Crystal record: TiTaMnNi (F-43m)

TiTaMnNi was built from TiTaMnIr (F-43m) by replacing Ir by Ni.

How was it computed?
Our DFT code relaxed the cell in r2SCAN, with our DFT code's soft PAW datasets, plane waves to 500 eV, Gaussian smearing of 0.1 eV. That geometry also served for G0W0@PBE (VASP). A copy was also relaxed with PBEsol (our DFT code).

Computing times, on virtual CPUs of a shared Intel Xeon server
Method | k-points | One run
r2SCAN (our DFT code) | 10×10×10 | 69 s on 1 CPU
PBEsol (our DFT code) | 10×10×10 | 47 s on 1 CPU
TPSS (VASP) | 10×10×10 | not given
rMS-RPBEl (VASP) | 10×10×10 | not given
HSE06 (our DFT code) | 8×8×8 | 2.4 min on 2 CPUs
G0W0@PBE (VASP) | 8×8×8 | not given
RPA@PBEsol (VASP) | n/a | not given
PBEsol+DMFT (w2dynamics) | 18×18×18 | not given
One run is the wall time to compute the 4-atom cell from scratch, at fixed geometry with those k-points, plus any analysis of its bands, orbitals and charges, which differs between methods. G0W0@PBE (VASP) takes its exchange and screening from every second k-point along each axis. The RPA's time for a cell covers about twenty starts of its program, on the primitive cell and several k-meshes, which count as one run. DMFT's k-points and times are for primitive cells, which can have fewer atoms, and one run covers its bands and all the iterations of its loop.

The properties listed below are for a state with no moment on Mn or Ni. The formation energy's elemental references include antiferromagnetic fcc Mn. The density of states is a broadened average over interpolated bands, and can be 20% or more from the value at the Fermi level itself. A review of the runs doubts the density of states, formation energy, volume per atom, bulk modulus and shear modulus from HSE06 (our DFT code), as a missing or small moment may come from starting with too little spin, or none.

What does the calculation predict?
Property | Method and value
Formation energy (eV/atom) | r2SCAN gives −0.158, PBEsol gives −0.258
Volume per atom (Å³) | r2SCAN gives 13.68, PBEsol gives 13.44
Bulk modulus (GPa) | PBEsol gives 217
Density of states at E_F (states/eV per atom) | r2SCAN gives 1.10, G0W0@PBE gives 1.19, PBEsol gives 1.09
Shear modulus (GPa) | PBEsol gives 63
Debye temperature from elasticity (K) | PBEsol gives 344

It has no band gap in r2SCAN. It has none in HSE06 either. The hybrid HSE06 in our DFT code disagrees on the formation energy, giving 0.161 eV/atom. Dynamical mean-field theory (PBEsol+DMFT in w2dynamics; U = 6 eV and J = 0.76 eV on Mn d; U = 8.5 eV and J = 0.93 eV on Ni d; U = 3.7 eV and J = 0.57 eV on Ti d) describes the paramagnet at 600 K. Such results depend on U and J. The paramagnet is a Fermi liquid. It has a mass enhancement of 1.2 and no large unscreened d moment.

What is known of its stability?
At 0 K, r2SCAN finds no imaginary vibration at the zone centre. The RPA's numerical error is about 5 meV per atom in a crystal with a clear gap and 15 in one without, or at times three times that, so it doesn't resolve smaller differences. Its formation energies count from magnetic elements whose own energies can be 0.1 to 0.2 eV per atom off. In RPA@PBEsol (VASP), at the r2SCAN geometry and so with some strain energy, this crystal's formation energy from the elements is −0.205 eV/atom.

Where are the atoms?
The crystal is cubic (F-43m). Its primitive cell in extended XYZ format, in Å:
4
Lattice="0 3.0135 3.0135 3.0135 0 3.0135 3.0135 3.0135 0" pbc="T T T"
Ti 0 0 0
Mn 4.52 4.52 4.52
Ta 3.014 3.014 3.014
Ni 1.507 1.507 1.507